Crystal record: Ba3ScAlO6 (Cmmm)

This crystal was derived from Ba3In2O6 (I4/mmm) by replacing In by Al, then replacing 50% of the Al by Sc in an ordered pattern, then rearranging the Al and Sc atoms into a pattern of space group Cmmm.

How was it computed?
HSE06: hybrid DFT (VASP), gave the structure
r2SCAN: meta-GGA DFT (VASP), relaxed for itself
SevenNet-l3i5: machine-learned potential, relaxed for itself

Computing times, on virtual CPUs of a shared AMD EPYC server
Method | k-points | One run
HSE06 (VASP) | 2×2×2 | 21 min on 16 CPUs
r2SCAN (VASP) | 4×4×4 | 3.1 min on 12 CPUs
HSE12s (VASP) | 2×2×2 | 12 min on 16 CPUs
SevenNet-l3i5 | n/a | 1.3 s on 1 CPU
One run is the wall time to compute the 22-atom cell from scratch, at fixed geometry with those k-points, plus any analysis of its bands, orbitals and charges, which differs between methods. Semilocal runs correct the energies, forces and stresses of HSE06 (VASP) for a coarse k-mesh, and a single run's time leaves them out.

The HSE06 k-mesh is coarse, which can put its gap about 0.1 eV off.

Where are the atoms?
data_Ba3ScAlO6
_symmetry_space_group_name_H-M 'Cmmm'
_symmetry_Int_Tables_number 65
_cell_length_a 5.649
_cell_length_b 21.538
_cell_length_c 5.647
_cell_angle_alpha 90
_cell_angle_beta 90
_cell_angle_gamma 90
loop_
_atom_site_label
_atom_site_fract_x
_atom_site_fract_y
_atom_site_fract_z
O1 0 0.189 0
O2 0 0.3071 0.5
O3 0.2382 0.087 0.2381
Al1 0 0.105 0
Sc1 0 0.397 0.5
Ba1 0 0.5 0
Ba2 0 0 0.5
Ba3 0 0.3168 0
Ba4 0 0.1812 0.5

What does the calculation predict?
Band gap (eV): HSE06 gives 2.84, r2SCAN gives 1.74
Formation energy (eV/atom): HSE06 gives −3.054, r2SCAN gives −3.230, SevenNet-l3i5 gives −2.901
Volume per atom (Å³): HSE06 gives 15.61, r2SCAN gives 15.71, SevenNet-l3i5 gives 16.22
Bulk modulus (GPa): SevenNet-l3i5 gives 96
Harmonic-mean electron mass (m_e): r2SCAN gives 0.961
Harmonic-mean hole mass (m_e): r2SCAN gives 1.33

In HSE06 the gap is direct in this ordered cell; the valence edge is mainly O p.

What is known of its stability?
At 0 K, SevenNet-l3i5 finds no imaginary vibration at the zone centre. In HSE06 another ordering, of space group Cmcm, lies 3 meV/atom lower.